Relaxed structures: Co2NiSi6

The amount of In in Co2NiSi6 was varied, by putting it in place of one Si atom (next to 1 Co and 3 Ni) in cells of 36 and 9 atoms. In each cell the atoms and the lattice relaxed.

In substituting for Si (next to 1 Co and 3 Ni) in Co2NiSi6 (P-3m1), 4.17% In, relaxed in PBE (VASP):
{"group": "P3m1", "cell": {"a": 7.659, "c": 9.373}, "sites": [["Co", "1a", 0, 0, 0.6497], ["Co", "1c", "2/3", "1/3", 0.3401], ["Co", "3d", 0.0018, 0.5009, 0.6678], ["Co", "3d", 0.1678, 0.3355, 0.331], ["In", "1a", 0, 0, 0.9143], ["Ni", "1b", "1/3", "2/3", 0.9966], ["Ni", "3d", 0.3514, 0.1757, 0.0069], ["Si", "1a", 0, 0, 0.4098], ["Si", "1b", "1/3", "2/3", 0.2541], ["Si", "1b", "1/3", "2/3", 0.7428], ["Si", "1c", "2/3", "1/3", 0.0971], ["Si", "1c", "2/3", "1/3", 0.5852], ["Si", "3d", 0.0015, 0.5008, 0.4186], ["Si", "3d", 0.1675, 0.335, 0.5794], ["Si", "3d", 0.17, 0.34, 0.0881], ["Si", "3d", 0.3352, 0.1676, 0.2589], ["Si", "3d", 0.3371, 0.1686, 0.7396], ["Si", "3d", 0.5003, 0.0006, 0.9132]]}

In substituting for Si (next to 1 Co and 3 Ni) in Co2NiSi6 (P-3m1), 16.7% In, relaxed in PBE (VASP) (doubtful):
9
Lattice="3.8112 0 0 -1.9056 3.3006 0 0 0 10.2305" pbc="T T T"
Ni 0 0 0.434
Si 1.906 1.1 1.19
Si 0 0 2.734
Co 1.906 1.1 3.478
Si 0 2.2 4.272
Si 1.906 1.1 5.783
Co 0 2.2 6.592
Si 0 0 7.241
In 0 2.2 9.198
